VNiGeSi (Pmn21)

This crystal was derived from HfNiGeSi (Pmn21; itself made from NiSi by substitution) by replacing Hf by V.

The geometry is from PBEsol (VASP, 500 eV cutoff) under symmetry constraints. Single-point runs followed with LAK (VASP). Values from the machine-learned potential PET-OMat-S follow a separate relaxation.

Computing times, on virtual CPUs of a shared server
Method | k-points | One run
PBEsol (VASP) | 10×7×7 | 3 min on 6 CPUs
LAK (VASP) | 10×7×7 | 8 min on 8 CPUs
PET-OMat-S | n/a | under 1 s on 1 CPU
One run is the wall time to compute the 8-atom cell from scratch, at fixed geometry with those k-points, plus any analysis of its bands, orbitals and charges, which differs between methods.

The density of states is a broadened average over interpolated bands, and can be 20% or more from the value at the Fermi level itself. Bulk VNiGeSi was computed with parallel spins. At its relaxed geometry under PBEsol, one antiparallel start ends about 20 meV per magnetic atom higher, and no other order was tried.

The crystal is orthorhombic, Pmn21 (No. 31), with a = 4.012 Å, b = 5.223 Å, c = 4.826 Å. Its sites are Si 2a (0, 0.841, 0.349); Ni 2a (0, 0.899, 0.859); Ge 2a (0, 0.305, 0.149); V 2a (0, 0.401, 0.643).

At 0 K, PET-OMat-S finds a vibration that is very soft or unstable.

Property | PBEsol | PET-OMat-S | LAK
Formation energy (eV/atom) | −0.243 | −0.174 | n/a
Spin moment per atom (μB) | 0.22 | n/a | 0.26
Volume per atom (Å³) | 12.64 | 13.02 | n/a
Bulk modulus (GPa) | n/a | 155 | n/a
Density of states at E_F (states/eV per atom) | 0.49 | n/a | 0.30

It has no band gap in PBEsol.